Monoclinic Cu2ZnGa2Se5 from first principles

This crystal was derived from Cu2ZnIn2S5 (Cm) by replacing In by Ga, then replacing S by Se.

Method
r2SCAN: meta-GGA DFT (VASP), gave the structure
HSE06: hybrid DFT (VASP), at the r2SCAN geometry
PBEsol: plane-wave DFT (VASP), relaxed for itself

Computing times, on virtual CPUs of a shared Intel Xeon server
Method | k-points | One run
r2SCAN (VASP) | 7×5×7 | 3.3 min on 12 CPUs
PBEsol (VASP) | 7×5×7 | 2.7 min on 4 CPUs
HSE06 (VASP) | 4×3×4 | 12 min on 16 CPUs
One run is the wall time to compute the 10-atom cell from scratch, at fixed geometry with those k-points, plus any analysis of its bands, orbitals and charges, which differs between methods.

Optical values are for the mean permittivity over polarisations, from direct transitions, broadened by 0.1 eV or more, and lack excitons, local fields and phonons. They have a k-mesh of their own (10×8×10), which can leave them a few per cent off. For HSE06 they come from the transitions of r2SCAN, all moved by the difference between the direct gaps, which can jump by a few tenths of an eV where that gap changes its k-point or its bands. The onset of absorption is not the band gap. In tests on known crystals, it was typically 23% too low in PBEsol and 8% too low in r2SCAN, but 9% too high with the hybrid HSE06. In tests on transparent crystals, the index at 589 nm was typically 11% too high in PBEsol and 6% too high in r2SCAN, and 3 or 4% off with the hybrid HSE06.

Structure
{"space_group": "Cm (No. 8)", "abc_angstrom": [20.551, 3.956, 5.637], "angles": [90, 105.89, 90], "sites": [["Se", "2a", 0.0999, 0, 0.3496], ["Se", "2a", 0.2997, 0, 0.5553], ["Se", "2a", 0.5022, 0, 0.7648], ["Se", "2a", 0.6993, 0, 0.9643], ["Se", "2a", 0.901, 0, 0.1511], ["Cu", "2a", 0.0009, 0, 0.0013], ["Cu", "2a", 0.1997, 0, 0.2069], ["Zn", "2a", 0.4047, 0, 0.4109], ["Ga", "2a", 0.599, 0, 0.6062], ["Ga", "2a", 0.7988, 0, 0.8169]]}

Properties
Band gap (eV): r2SCAN gives 0.23, HSE06 gives 0.99, PBEsol gives 0.00
Formation energy (eV/atom): r2SCAN gives −0.617, PBEsol gives −0.488
Volume per atom (Å³): r2SCAN gives 22.04, PBEsol gives 21.74
Onset of strong absorption (10 per μm), in eV: r2SCAN gives 1.94, HSE06 gives 2.32
Reflectance at 589 nm (%): r2SCAN gives 29.1, HSE06 gives 26.2, PBEsol gives 31.2

The r2SCAN gap is so narrow that the bands may be crossed or inverted.

Stability
At 0 K, the machine-learned potential MACE-MPA-0 finds no imaginary vibration in a supercell of 80 atoms.